Relaxed structures: AgIn

A uniaxial stress strained AgIn along [11-20]. Positive strain is tensile. The atoms and the rest of the lattice relaxed, so that the only stress is the imposed one.

AgIn (P-6m2), relaxed in PBE (VASP):
{"group": "P-6m2", "cell": {"a": 3.248, "c": 4.686}, "sites": [["Ag", "1a", 0, 0, 0], ["In", "1d", "1/3", "2/3", 0.5]]}

AgIn (P-6m2), relaxed in RPBE (SIESTA):
{"group": "P-6m2", "cell": {"a": 3.279, "c": 4.816}, "sites": [["Ag", "1a", 0, 0, 0], ["In", "1d", "1/3", "2/3", 0.5]]}

AgIn (P-6m2), +0.75% uniaxial strain along [11-20], relaxed in PBE (VASP):
{"group": "Amm2", "cell": {"a": 4.679, "b": 3.272, "c": 5.606}, "sites": [["Ag", "2a", 0, 0, 0.9996], ["In", "2b", 0.5, 0, 0.3337]]}

AgIn (P-6m2), +0.75% uniaxial strain along [11-20], relaxed in r2SCAN (VASP):
{"group": "Amm2", "cell": {"a": 4.63, "b": 3.225, "c": 5.533}, "sites": [["Ag", "2a", 0, 0, 0.9998], ["In", "2b", 0.5, 0, 0.3336]]}

AgIn (P-6m2), +0.75% uniaxial strain along [11-20], relaxed in RPBE (SIESTA):
{"group": "Amm2", "cell": {"a": 4.81, "b": 3.303, "c": 5.657}, "sites": [["Ag", "2a", 0, 0, 0.9994], ["In", "2b", 0.5, 0, 0.3339]]}

AgIn (P-6m2), +1.5% uniaxial strain along [11-20], relaxed in PBE (VASP):
{"group": "Amm2", "cell": {"a": 4.673, "b": 3.296, "c": 5.587}, "sites": [["Ag", "2a", 0, 0, 0.9991], ["In", "2b", 0.5, 0, 0.3342]]}

AgIn (P-6m2), +1.5% uniaxial strain along [11-20], relaxed in r2SCAN (VASP):
{"group": "Amm2", "cell": {"a": 4.623, "b": 3.249, "c": 5.518}, "sites": [["Ag", "2a", 0, 0, 0.9995], ["In", "2b", 0.5, 0, 0.3338]]}

AgIn (P-6m2), +1.5% uniaxial strain along [11-20], relaxed in RPBE (SIESTA):
{"group": "Amm2", "cell": {"a": 4.808, "b": 3.328, "c": 5.627}, "sites": [["Ag", "2a", 0, 0, 0.9984], ["In", "2b", 0.5, 0, 0.335]]}

AgIn (P-6m2), +2.25% uniaxial strain along [11-20], relaxed in PBE (VASP):
{"group": "Amm2", "cell": {"a": 4.681, "b": 3.321, "c": 5.534}, "sites": [["Ag", "2a", 0, 0, 0.9984], ["In", "2b", 0.5, 0, 0.3349]]}

AgIn (P-6m2), +2.25% uniaxial strain along [11-20], relaxed in r2SCAN (VASP):
{"group": "Amm2", "cell": {"a": 4.631, "b": 3.273, "c": 5.459}, "sites": [["Ag", "2a", 0, 0, 0.9991], ["In", "2b", 0.5, 0, 0.3342]]}

AgIn (P-6m2), +2.25% uniaxial strain along [11-20], relaxed in RPBE (SIESTA):
{"group": "Amm2", "cell": {"a": 4.805, "b": 3.352, "c": 5.598}, "sites": [["Ag", "2a", 0, 0, 0.9976], ["In", "2b", 0.5, 0, 0.3357]]}

AgIn (P-6m2), +2.25% uniaxial strain along [11-20], other dimensions held, relaxed in PBE (VASP):
{"group": "Amm2", "cell": {"a": 4.686, "b": 3.321, "c": 5.625}, "sites": [["Ag", "2a", 0, 0, 0.9993], ["In", "2b", 0.5, 0, 0.334]]}

AgIn (P-6m2), +2.25% uniaxial strain along [11-20], other dimensions held, relaxed in r2SCAN (VASP):
{"group": "Amm2", "cell": {"a": 4.639, "b": 3.273, "c": 5.544}, "sites": [["Ag", "2a", 0, 0, 0.9996], ["In", "2b", 0.5, 0, 0.3338]]}

AgIn (P-6m2), +2.25% uniaxial strain along [11-20], other dimensions held, relaxed in RPBE (SIESTA):
{"group": "Amm2", "cell": {"a": 4.816, "b": 3.352, "c": 5.679}, "sites": [["Ag", "2a", 0, 0, 0.9988], ["In", "2b", 0.5, 0, 0.3345]]}
